Computed properties of Rb2Mg2AsBi (P4mm)

Rb2Mg2AsBi was derived from Na2Mg2AsBi (P4mm) by replacing Na by Rb.

How was it computed?
Structure relaxed by PBEsol in the program VASP. Relaxed separately: the hybrid HSE06 (VASP), the machine-learned potential PET-OMat-S and r2SCAN (VASP).

Computing times, on virtual CPUs of a shared Intel Xeon server
Method | k-points | One run
PBEsol (VASP) | 5×5×3 | not given
r2SCAN (VASP) | 5×5×3 | not given
TASK (GPAW) | 5×5×3 | 2.2 min on 2 CPUs
HSE06 (VASP) | 3×3×2 | not given
MN15 (VASP) | 3×3×2 | not given
PET-OMat-S | n/a | under 1 s on 1 CPU
One run is the wall time to compute the 6-atom cell from scratch, at fixed geometry with those k-points, plus any analysis of its bands, orbitals and charges, which differs between methods. Semilocal runs correct the energies, forces and stresses of HSE06 (VASP) and MN15 (VASP) for a coarse k-mesh, and a single run's time leaves them out.

Spin-orbit coupling is left out of the properties listed below, though the crystal holds Bi. The HSE06 k-mesh is coarse, which can put its gap about 0.05 eV off.

Where are the atoms?
Tetragonal, P4mm (No. 99), with a = 4.756 Å, c = 8.370 Å
Rb 1a (0, 0, 0.997), 1b (1/2, 1/2, 0.291)
Mg 2c (0, 1/2, 0.663)
As 1b (1/2, 1/2, 0.835)
Bi 1a (0, 0, 0.456)

What does the calculation predict?
Property | Method and value
Band gap (eV) | PBEsol gives 0.52, HSE06 gives 1.10, r2SCAN gives 1.01
Formation energy (eV/atom) | PBEsol gives −0.557, HSE06 gives −0.647, PET-OMat-S gives −0.525, r2SCAN gives −0.700
Volume per atom (Å³) | PBEsol gives 31.56, HSE06 gives 32.34, PET-OMat-S gives 33.34, r2SCAN gives 32.20
Bulk modulus (GPa) | PBEsol gives 22, PET-OMat-S gives 19
Harmonic-mean electron mass (m_e) | PBEsol gives 0.084, HSE06 gives 0.121, r2SCAN gives 0.127
Harmonic-mean hole mass (m_e) | PBEsol gives 0.45, r2SCAN gives 0.50
Shear modulus (GPa) | PBEsol gives 15, PET-OMat-S gives 13

In PBEsol the gap is indirect; the valence edge is mainly Bi p and As p. TASK in the program GPAW disagrees on the band gap, giving 2.50 eV. MN15 typically makes a semiconductor's gap 1.1 eV too wide. The hybrid MN15 in the program VASP disagrees on the band gap, giving 1.92 eV.

What is known of its stability?
At 0 K, PBEsol finds no imaginary vibration at the zone centre.